Relaxed structures: Li7Cu

Shear strain was applied to Li7Cu between [010] and [100]. The strain is the decrease of the right angle between them, in hundredths of a radian. Only the atoms relaxed in the strained cells.

Li7Cu (Cmmm), relaxed in HISS (our DFT code) (doubtful: differences from other cells or methods may come from unequal k-meshes, smearings or other settings):
{"group": "Cmmm", "cell": {"a": 8.164, "b": 12.438, "c": 2.942}, "sites": [["Cu", "2a", 0, 0, 0], ["Li", "2b", 0, 0.5, 0], ["Li", "4i", 0, 0.2673, 0], ["Li", "8q", 0.2136, 0.1165, 0.5]]}

Li7Cu (Cmmm), relaxed in LDA (SIESTA):
{"group": "Cmmm", "cell": {"a": 7.464, "b": 12.148, "c": 2.851}, "sites": [["Cu", "2a", 0, 0, 0], ["Li", "2b", 0, 0.5, 0], ["Li", "4i", 0, 0.2662, 0], ["Li", "8q", 0.2108, 0.1146, 0.5]]}

Li7Cu (Cmmm), +1.5% shear strain between [010] and [100], relaxed in PBEsol (our DFT code):
{"group": "P2/m", "cell": {"a": 7.315, "b": 2.906, "c": 7.413, "beta": 116.92}, "sites": [["Cu", "1a", 0, 0, 0], ["Li", "1g", 0.5, 0, 0.5], ["Li", "2m", 0.2635, 0, 0.7292], ["Li", "2n", 0.0969, 0.5, 0.3217], ["Li", "2n", 0.3257, 0.5, 0.0938]]}

Li7Cu (Cmmm), +1.5% shear strain between [010] and [100], relaxed in r2SCAN (our DFT code):
{"group": "P2/m", "cell": {"a": 7.465, "b": 2.949, "c": 7.564, "beta": 118.8}, "sites": [["Cu", "1a", 0, 0, 0], ["Li", "1g", 0.5, 0, 0.5], ["Li", "2m", 0.2641, 0, 0.7259], ["Li", "2n", 0.0949, 0.5, 0.3173], ["Li", "2n", 0.322, 0.5, 0.0916]]}

Li7Cu (Cmmm), +1.5% shear strain between [010] and [100], relaxed in HISS (our DFT code) (doubtful: differences from other cells or methods may come from unequal k-meshes, smearings or other settings):
{"group": "P2/m", "cell": {"a": 7.38, "b": 2.939, "c": 7.483, "beta": 113.19}, "sites": [["Cu", "1a", 0, 0, 0], ["Li", "1g", 0.5, 0, 0.5], ["Li", "2m", 0.2658, 0, 0.7319], ["Li", "2n", 0.0982, 0.5, 0.3295], ["Li", "2n", 0.3311, 0.5, 0.0963]]}

Li7Cu (Cmmm), +1.5% shear strain between [010] and [100], relaxed in HSE06 (our DFT code) (doubtful: it relaxed to a cell whose proportions differ from the given one's by over 8%):
{"group": "P2/m", "cell": {"a": 7.308, "b": 2.898, "c": 7.41, "beta": 112.5}, "sites": [["Cu", "1a", 0, 0, 0], ["Li", "1g", 0.5, 0, 0.5], ["Li", "2m", 0.2645, 0, 0.7336], ["Li", "2n", 0.0997, 0.5, 0.3313], ["Li", "2n", 0.3328, 0.5, 0.0979]]}

Li7Cu (Cmmm), +1.5% shear strain between [010] and [100], relaxed in LDA (SIESTA):
{"group": "P2/m", "cell": {"a": 7.079, "b": 2.85, "c": 7.175, "beta": 116.79}, "sites": [["Cu", "1a", 0, 0, 0], ["Li", "1g", 0.5, 0, 0.5], ["Li", "2m", 0.2631, 0, 0.7307], ["Li", "2n", 0.0976, 0.5, 0.3237], ["Li", "2n", 0.3272, 0.5, 0.0947]]}

Li7Cu (Cmmm), +3% shear strain between [010] and [100], relaxed in PBEsol (our DFT code):
{"group": "P2/m", "cell": {"a": 7.265, "b": 2.906, "c": 7.462, "beta": 116.93}, "sites": [["Cu", "1a", 0, 0, 0], ["Li", "1g", 0.5, 0, 0.5], ["Li", "2m", 0.2598, 0, 0.7248], ["Li", "2n", 0.0983, 0.5, 0.3194], ["Li", "2n", 0.3273, 0.5, 0.0918]]}

Li7Cu (Cmmm), +3% shear strain between [010] and [100], relaxed in r2SCAN (our DFT code):
{"group": "P2/m", "cell": {"a": 7.416, "b": 2.949, "c": 7.614, "beta": 118.81}, "sites": [["Cu", "1a", 0, 0, 0], ["Li", "1g", 0.5, 0, 0.5], ["Li", "2m", 0.2595, 0, 0.7205], ["Li", "2n", 0.0963, 0.5, 0.3146], ["Li", "2n", 0.3241, 0.5, 0.0897]]}

Li7Cu (Cmmm), +3% shear strain between [010] and [100], relaxed in HISS (our DFT code) (doubtful: differences from other cells or methods may come from unequal k-meshes, smearings or other settings):
{"group": "P2/m", "cell": {"a": 7.329, "b": 2.939, "c": 7.534, "beta": 113.2}, "sites": [["Cu", "1a", 0, 0, 0], ["Li", "1g", 0.5, 0, 0.5], ["Li", "2m", 0.265, 0, 0.7306], ["Li", "2n", 0.0989, 0.5, 0.3284], ["Li", "2n", 0.3316, 0.5, 0.0951]]}

Li7Cu (Cmmm), +3% shear strain between [010] and [100], relaxed in HSE06 (our DFT code) (doubtful: it relaxed to a cell whose proportions differ from the given one's by over 8%):
{"group": "P2/m", "cell": {"a": 7.257, "b": 2.898, "c": 7.461, "beta": 112.51}, "sites": [["Cu", "1a", 0, 0, 0], ["Li", "1g", 0.5, 0, 0.5], ["Li", "2m", 0.264, 0, 0.7325], ["Li", "2n", 0.1003, 0.5, 0.3304], ["Li", "2n", 0.3332, 0.5, 0.0968]]}

Li7Cu (Cmmm), +3% shear strain between [010] and [100], relaxed in LDA (SIESTA):
{"group": "P2/m", "cell": {"a": 7.032, "b": 2.85, "c": 7.223, "beta": 116.8}, "sites": [["Cu", "1a", 0, 0, 0], ["Li", "1g", 0.5, 0, 0.5], ["Li", "2m", 0.2602, 0, 0.7272], ["Li", "2n", 0.0988, 0.5, 0.3217], ["Li", "2n", 0.3286, 0.5, 0.093]]}

Li7Cu (Cmmm), +4.5% shear strain between [010] and [100], relaxed in PBEsol (our DFT code):
{"group": "P2/m", "cell": {"a": 7.216, "b": 2.906, "c": 7.512, "beta": 116.94}, "sites": [["Cu", "1a", 0, 0, 0], ["Li", "1g", 0.5, 0, 0.5], ["Li", "2m", 0.2564, 0, 0.7203], ["Li", "2n", 0.0994, 0.5, 0.3168], ["Li", "2n", 0.3289, 0.5, 0.0898]]}

Li7Cu (Cmmm), +4.5% shear strain between [010] and [100], relaxed in r2SCAN (our DFT code):
{"group": "P2/m", "cell": {"a": 7.367, "b": 2.949, "c": 7.653, "beta": 118.68}, "sites": [["Cu", "1a", 0, 0, 0], ["Li", "1c", 0, 0, 0.5], ["Li", "2m", 0.4599, 0, 0.7151], ["Li", "2n", 0.2143, 0.5, 0.3118], ["Li", "2n", 0.2383, 0.5, 0.9123]]}

Li7Cu (Cmmm), +4.5% shear strain between [010] and [100], relaxed in HISS (our DFT code) (doubtful: differences from other cells or methods may come from unequal k-meshes, smearings or other settings):
{"group": "P2/m", "cell": {"a": 7.278, "b": 2.939, "c": 7.586, "beta": 113.21}, "sites": [["Cu", "1a", 0, 0, 0], ["Li", "1g", 0.5, 0, 0.5], ["Li", "2m", 0.2641, 0, 0.7291], ["Li", "2n", 0.0997, 0.5, 0.3271], ["Li", "2n", 0.3322, 0.5, 0.0938]]}

Li7Cu (Cmmm), +4.5% shear strain between [010] and [100], relaxed in HSE06 (our DFT code) (doubtful: it relaxed to a cell whose proportions differ from the given one's by over 8%):
{"group": "P2/m", "cell": {"a": 7.206, "b": 2.898, "c": 7.513, "beta": 112.52}, "sites": [["Cu", "1a", 0, 0, 0], ["Li", "1g", 0.5, 0, 0.5], ["Li", "2m", 0.2632, 0, 0.7312], ["Li", "2n", 0.101, 0.5, 0.3293], ["Li", "2n", 0.3337, 0.5, 0.0956]]}

Li7Cu (Cmmm), +4.5% shear strain between [010] and [100], relaxed in LDA (SIESTA):
{"group": "P2/m", "cell": {"a": 6.984, "b": 2.85, "c": 7.271, "beta": 116.81}, "sites": [["Cu", "1a", 0, 0, 0], ["Li", "1g", 0.5, 0, 0.5], ["Li", "2m", 0.2572, 0, 0.7232], ["Li", "2n", 0.0999, 0.5, 0.3193], ["Li", "2n", 0.33, 0.5, 0.0912]]}
